Relaxed structures: LaI

Films of LaI with (11-20) faces were cut to different thicknesses. Each has the bulk's composition, and bare surfaces. The in-plane lattice was held at the bulk's, and all atoms relaxed.

LaI (P63/mmc), relaxed in PBE:
{"group": "P6_3/mmc", "cell": {"a": 3.977, "c": 9.711}, "sites": [["I", "2c", "1/3", "2/3", 0.25], ["La", "2a", 0, 0, 0]]}

The (11-20) surface of LaI (P63/mmc), 4.0 Å film, relaxed in PBE (doubtful: the cell's symmetry or starting geometry may have kept it from a lower structure):
8
Lattice="9.7116 0 0 0 6.8878 0 0 0 14.9882" pbc="T T F"
I 7.284 1.713 5.909
I 2.428 5.175 5.909
La 0 0 7.506
La 4.856 0 7.506
La 0 3.444 7.482
La 4.856 3.444 7.482
I 2.428 1.731 9.08
I 7.284 5.157 9.08

The (11-20) surface of LaI (P63/mmc), 6.0 Å film, relaxed in PBE:
12
Lattice="9.7116 0 0 0 6.8878 0 0 0 16.9765" pbc="T T F"
I 7.284 1.16 6.267
I 2.428 5.727 6.267
La 0 3.444 6.732
La 4.856 3.444 6.732
La 0 0 8.488
La 4.856 0 8.488
I 2.428 2.287 8.488
I 7.284 4.601 8.488
La 0 3.444 10.244
La 4.856 3.444 10.244
I 7.284 1.16 10.709
I 2.428 5.727 10.709

The (11-20) surface of LaI (P63/mmc), 8.0 Å film, relaxed in PBE:
16
Lattice="9.7116 0 0 0 6.8878 0 0 0 18.9647" pbc="T T F"
I 7.284 1.241 6.245
I 2.428 5.647 6.245
La 0 3.444 6.832
La 4.856 3.444 6.832
La 0 0 8.486
La 4.856 0 8.486
I 2.428 2.286 8.538
I 7.284 4.602 8.538
I 7.284 1.158 10.427
I 2.428 5.729 10.427
La 0 3.444 10.478
La 4.856 3.444 10.478
La 0 0 12.133
La 4.856 0 12.133
I 2.428 2.203 12.719
I 7.284 4.684 12.719

The (11-20) surface of LaI (P63/mmc), 9.9 Å film, relaxed in PBE:
20
Lattice="9.7116 0 0 0 6.8878 0 0 0 20.9529" pbc="T T F"
I 7.284 1.233 6.257
I 2.428 5.655 6.257
La 0 3.444 6.875
La 4.856 3.444 6.875
La 0 0 8.504
La 4.856 0 8.504
I 2.428 2.254 8.505
I 7.284 4.634 8.505
I 7.284 1.14 10.476
La 0 3.444 10.476
La 4.856 3.444 10.476
I 2.428 5.747 10.476
La 0 0 12.449
La 4.856 0 12.449
I 2.428 2.254 12.448
I 7.284 4.634 12.448
La 0 3.444 14.078
La 4.856 3.444 14.078
I 7.284 1.233 14.696
I 2.428 5.655 14.696
